Relaxed structures: LaAu6Si2

In LaAu6Si2, every La atom was replaced by Ce or Gd. Each began in the structure of LaAu6Si2, and the atoms and the lattice relaxed within its symmetry.

LaAu6Si2 (P4/mmm), relaxed in PBEsol (our DFT code):
{"group": "P4/mmm", "cell": {"a": 4.316, "c": 8.764}, "sites": [["Au", "1b", 0, 0, 0.5], ["Au", "1d", 0.5, 0.5, 0.5], ["Au", "4i", 0, 0.5, 0.2791], ["La", "1a", 0, 0, 0], ["Si", "2h", 0.5, 0.5, 0.135]]}

LaAu6Si2 (P4/mmm), relaxed in N12 (VASP):
{"group": "P4/mmm", "cell": {"a": 4.275, "c": 8.945}, "sites": [["Au", "1b", 0, 0, 0.5], ["Au", "1d", 0.5, 0.5, 0.5], ["Au", "4i", 0, 0.5, 0.2769], ["La", "1a", 0, 0, 0], ["Si", "2h", 0.5, 0.5, 0.1295]]}

LaAu6Si2 (P4/mmm), relaxed in SCAN+rVV10 (VASP) (doubtful: it relaxed to a cell whose proportions differ from the given one's by over 8%):
{"group": "P4/mmm", "cell": {"a": 4.482, "c": 8.168}, "sites": [["Au", "1b", 0, 0, 0.5], ["Au", "1d", 0.5, 0.5, 0.5], ["Au", "4i", 0, 0.5, 0.2789], ["La", "1a", 0, 0, 0], ["Si", "2h", 0.5, 0.5, 0.1489]]}

CeAu6Si2 (P4/mmm), spin-polarized, relaxed in r2SCAN (VASP):
{"group": "P4/mmm", "cell": {"a": 4.297, "c": 8.929}, "sites": [["Au", "1b", 0, 0, 0.5], ["Au", "1d", 0.5, 0.5, 0.5], ["Au", "4i", 0, 0.5, 0.2744], ["Ce", "1a", 0, 0, 0], ["Si", "2h", 0.5, 0.5, 0.1299]]}

CeAu6Si2 (P4/mmm), spin-polarized, relaxed in HSE06 (our DFT code) (doubtful: the run may have ended in a false, metastable or unconverged electronic or spin state):
{"group": "P4/mmm", "cell": {"a": 4.305, "c": 8.911}, "sites": [["Au", "1b", 0, 0, 0.5], ["Au", "1d", 0.5, 0.5, 0.5], ["Au", "4i", 0, 0.5, 0.2754], ["Ce", "1a", 0, 0, 0], ["Si", "2h", 0.5, 0.5, 0.1306]]}

GdAu6Si2 (P4/mmm), spin-polarized, relaxed in r2SCAN (VASP):
{"group": "P4/mmm", "cell": {"a": 4.285, "c": 8.88}, "sites": [["Au", "1b", 0, 0, 0.5], ["Au", "1d", 0.5, 0.5, 0.5], ["Au", "4i", 0, 0.5, 0.2711], ["Gd", "1a", 0, 0, 0], ["Si", "2h", 0.5, 0.5, 0.1298]]}

GdAu6Si2 (P4/mmm), spin-polarized, relaxed in SCAN+rVV10 (VASP) (doubtful: it relaxed to a cell whose proportions differ from the given one's by over 8%):
{"group": "P4/mmm", "cell": {"a": 4.379, "c": 8.274}, "sites": [["Au", "1b", 0, 0, 0.5], ["Au", "1d", 0.5, 0.5, 0.5], ["Au", "4i", 0, 0.5, 0.2715], ["Gd", "1a", 0, 0, 0], ["Si", "2h", 0.5, 0.5, 0.1408]]}

GdAu6Si2 (P4/mmm), spin-polarized, relaxed in HSE06 (our DFT code):
{"group": "P4/mmm", "cell": {"a": 4.274, "c": 8.921}, "sites": [["Au", "1b", 0, 0, 0.5], ["Au", "1d", 0.5, 0.5, 0.5], ["Au", "4i", 0, 0.5, 0.2722], ["Gd", "1a", 0, 0, 0], ["Si", "2h", 0.5, 0.5, 0.1294]]}
